Relaxed structures: Hf5RuRh4

The outermost plane of Rh on both faces of a (110) film of Hf5RuRh4 was replaced by Co, Ni or Cu. The film has 40 atoms in its cell. They relaxed, at the in-plane lattice that an earlier step gave it.

A (110) film of Hf5RuRh4, about 9 Å thick, relaxed in PBEsol:
40
Lattice="15.6323 0 0 0 4.6363 0 0 0 19.9543" pbc="T T F"
Hf 0 2.318 6.463
Hf 3.139 2.318 6.47
Hf 6.299 2.318 6.499
Hf 9.333 2.318 6.499
Hf 12.493 2.318 6.47
Rh 1.556 0 6.713
Rh 4.653 0 6.714
Ru 7.816 0 6.734
Rh 10.98 0 6.714
Rh 14.076 0 6.713
Hf 0 0 8.811
Hf 3.133 0 8.814
Hf 6.273 0 8.813
Hf 9.359 0 8.813
Hf 12.499 0 8.814
Rh 1.557 2.318 8.771
Rh 4.655 2.318 8.79
Ru 7.816 2.318 8.816
Rh 10.977 2.318 8.79
Rh 14.075 2.318 8.771
Ru 7.816 0 11.138
Hf 0 2.318 11.143
Hf 3.133 2.318 11.14
Hf 6.273 2.318 11.142
Hf 9.359 2.318 11.142
Hf 12.499 2.318 11.14
Rh 1.557 0 11.183
Rh 4.655 0 11.164
Rh 10.977 0 11.164
Rh 14.075 0 11.183
Rh 1.556 2.318 13.241
Rh 4.653 2.318 13.24
Ru 7.816 2.318 13.22
Rh 10.98 2.318 13.24
Rh 14.076 2.318 13.241
Hf 0 0 13.492
Hf 3.139 0 13.484
Hf 6.299 0 13.455
Hf 9.333 0 13.455
Hf 12.493 0 13.484

A (110) film of Hf5RuRh4, about 9 Å thick, with Co for the outermost Rh, relaxed in PBEsol:
40
Lattice="15.6323 0 0 0 4.6363 0 0 0 20.0289" pbc="T T F"
Hf 0 2.318 6.591
Hf 3.13 2.318 6.594
Hf 6.275 2.318 6.582
Hf 9.357 2.318 6.582
Hf 12.502 2.318 6.594
Ru 7.816 0 6.777
Co 1.554 0 6.881
Co 4.639 0 6.883
Co 10.994 0 6.883
Co 14.078 0 6.881
Hf 0 0 8.819
Hf 3.126 0 8.824
Hf 6.26 0 8.837
Hf 9.373 0 8.837
Hf 12.506 0 8.824
Rh 1.557 2.318 8.835
Rh 4.666 2.318 8.844
Rh 10.966 2.318 8.844
Rh 14.075 2.318 8.835
Ru 7.816 2.318 8.861
Rh 1.557 0 11.194
Rh 4.666 0 11.185
Ru 7.816 0 11.167
Rh 10.966 0 11.185
Rh 14.075 0 11.194
Hf 0 2.318 11.21
Hf 3.126 2.318 11.205
Hf 6.26 2.318 11.192
Hf 9.373 2.318 11.192
Hf 12.506 2.318 11.205
Co 1.554 2.318 13.148
Co 4.639 2.318 13.145
Co 10.994 2.318 13.145
Co 14.078 2.318 13.148
Ru 7.816 2.318 13.252
Hf 0 0 13.438
Hf 3.13 0 13.435
Hf 6.275 0 13.447
Hf 9.357 0 13.447
Hf 12.502 0 13.435

A (110) film of Hf5RuRh4, about 9 Å thick, with Ni for the outermost Rh, relaxed in PBEsol:
40
Lattice="15.6323 0 0 0 4.6363 0 0 0 20.0289" pbc="T T F"
Hf 0 2.318 6.572
Hf 3.094 2.318 6.607
Hf 6.3 2.318 6.577
Hf 9.332 2.318 6.577
Hf 12.539 2.318 6.607
Ni 1.587 0 6.826
Ni 4.634 0 6.839
Ru 7.816 0 6.775
Ni 10.998 0 6.839
Ni 14.045 0 6.826
Hf 0 0 8.83
Hf 6.27 0 8.849
Hf 9.363 0 8.849
Rh 4.673 2.318 8.835
Rh 10.959 2.318 8.835
Hf 3.123 0 8.858
Hf 12.51 0 8.858
Rh 1.558 2.318 8.851
Ru 7.816 2.318 8.87
Rh 14.075 2.318 8.851
Rh 1.558 0 11.178
Rh 4.673 0 11.194
Ru 7.816 0 11.159
Rh 10.959 0 11.194
Rh 14.075 0 11.178
Hf 0 2.318 11.199
Hf 3.123 2.318 11.171
Hf 6.27 2.318 11.18
Hf 9.363 2.318 11.18
Hf 12.51 2.318 11.171
Ni 1.587 2.318 13.203
Ni 4.634 2.318 13.19
Ni 10.998 2.318 13.19
Ni 14.045 2.318 13.203
Ru 7.816 2.318 13.254
Hf 3.094 0 13.422
Hf 12.539 0 13.422
Hf 0 0 13.457
Hf 6.3 0 13.452
Hf 9.332 0 13.452

A (110) film of Hf5RuRh4, about 9 Å thick, with Cu for the outermost Rh, relaxed in PBEsol:
40
Lattice="15.6323 0 0 0 4.6363 0 0 0 20.0289" pbc="T T F"
Hf 0 2.318 6.411
Hf 3.169 2.318 6.501
Hf 12.463 2.318 6.501
Hf 6.338 2.318 6.577
Hf 9.294 2.318 6.577
Cu 1.565 0 6.658
Cu 4.642 0 6.728
Cu 10.99 0 6.728
Cu 14.067 0 6.658
Ru 7.816 0 6.792
Rh 1.533 2.318 8.531
Rh 14.099 2.318 8.531
Rh 4.629 2.318 8.75
Rh 11.003 2.318 8.75
Hf 0 0 8.914
Hf 3.04 0 8.913
Hf 6.25 0 8.886
Hf 9.382 0 8.886
Hf 12.592 0 8.913
Ru 7.816 2.318 8.894
Ru 7.816 0 11.134
Hf 0 2.318 11.115
Hf 3.04 2.318 11.115
Hf 6.25 2.318 11.143
Hf 9.382 2.318 11.143
Hf 12.592 2.318 11.115
Rh 4.629 0 11.279
Rh 11.003 0 11.279
Rh 1.533 0 11.498
Rh 14.099 0 11.498
Ru 7.816 2.318 13.237
Cu 4.642 2.318 13.301
Cu 10.99 2.318 13.301
Cu 1.565 2.318 13.371
Cu 14.067 2.318 13.371
Hf 3.169 0 13.528
Hf 6.338 0 13.452
Hf 9.294 0 13.452
Hf 12.463 0 13.528
Hf 0 0 13.618
